Relaxed structures: Hf2Zr2N3

In Hf2Zr2N3, one Hf atom in 8 (6-fold site) was replaced by Nb or Bi. All runs used one cell of 28 atoms, in which the atoms and the lattice relaxed.

Nb substituting for Hf (6-fold site) in Hf2Zr2N3 (R3m), 1 in 8, relaxed in PBEsol (VASP):
{"group": "R3m", "cell": {"a": 6.352, "c": 31.563}, "sites": [["Hf", "3a", 0, 0, 0.1263], ["Hf", "9b", 0.1668, 0.3336, 0.2079], ["Hf", "9b", 0.1675, 0.335, 0.4596], ["N", "3a", 0, 0, 0.0003], ["N", "3a", 0, 0, 0.4985], ["N", "3a", 0, 0, 0.5838], ["N", "9b", 0, 0.5, 0.0001], ["N", "9b", 0.1667, 0.3334, 0.8317], ["N", "9b", 0.1668, 0.3335, 0.9168], ["Nb", "3a", 0, 0, 0.8741], ["Zr", "3a", 0, 0, 0.2937], ["Zr", "3a", 0, 0, 0.7092], ["Zr", "9b", 0.1668, 0.3337, 0.0421], ["Zr", "9b", 0.167, 0.3339, 0.6266]]}

Bi substituting for Hf (6-fold site) in Hf2Zr2N3 (R3m), 1 in 8, relaxed in PBEsol (VASP):
{"group": "R3m", "cell": {"a": 6.46, "c": 31.642}, "sites": [["Bi", "3a", 0, 0, 0.8738], ["Hf", "3a", 0, 0, 0.1218], ["Hf", "9b", 0.0044, 0.5022, 0.8742], ["Hf", "9b", 0.1667, 0.3335, 0.4605], ["N", "3a", 0, 0, 0.0002], ["N", "3a", 0, 0, 0.4989], ["N", "3a", 0, 0, 0.5841], ["N", "9b", 0.17, 0.34, 0.3343], ["N", "9b", 0.1787, 0.3574, 0.9194], ["N", "9b", 0.183, 0.3661, 0.8281], ["Zr", "3a", 0, 0, 0.2958], ["Zr", "3a", 0, 0, 0.7091], ["Zr", "9b", 0.0016, 0.5008, 0.2942], ["Zr", "9b", 0.1678, 0.3355, 0.0413]]}
